Ti3NbSi8 (Amm2)

The starting structure is that of TiSi2 (Cmcm), with 1/4 of the Ti replaced by Nb in one ordered arrangement.

Structure relaxed by PBEsol in the program VASP. Relaxed separately: the machine-learned potential MACE-MPA-0.

Computing times, on virtual CPUs of a shared server
Method | k-points | One run
PBEsol (VASP) | 9×9×4 | 2.2 min on 2 CPUs
r2SCAN (VASP) | 9×9×4 | 2.7 min on 6 CPUs
MACE-MPA-0 | n/a | 1 s on 1 CPU
One run is the wall time to compute the 12-atom cell from scratch, at fixed geometry with those k-points, plus any analysis of its bands, orbitals and charges, which differs between methods.

The density of states is a broadened average over interpolated bands, and can be 20% or more from the value at the Fermi level itself.

{"space_group": "Amm2 (No. 38)", "abc_angstrom": [7.151, 3.516, 13.452], "angles": [90, 90, 90], "sites": [["Si", "4c", 0.2529, 0, 0.5571], ["Si", "2b", 0.5, 0, 0.4388], ["Si", "4c", 0.2526, 0, 0.2514], ["Si", "2b", 0.5, 0, 0.7501], ["Si", "2a", 0, 0, 0.4366], ["Si", "2a", 0, 0, 0.7548], ["Ti", "4c", 0.2506, 0, 0.8971], ["Ti", "2b", 0.5, 0, 0.1034], ["Nb", "2a", 0, 0, 0.1052]]}

Method | Formation energy (eV/atom) | Bulk modulus (GPa) | Density of states within 0.4 eV of E_F (states/eV per atom)
PBEsol | −0.632 | n/a | 0.33
MACE-MPA-0 | −0.544 | 152 | n/a

At 0 K, MACE-MPA-0 finds no imaginary vibration in a supercell of 24 atoms.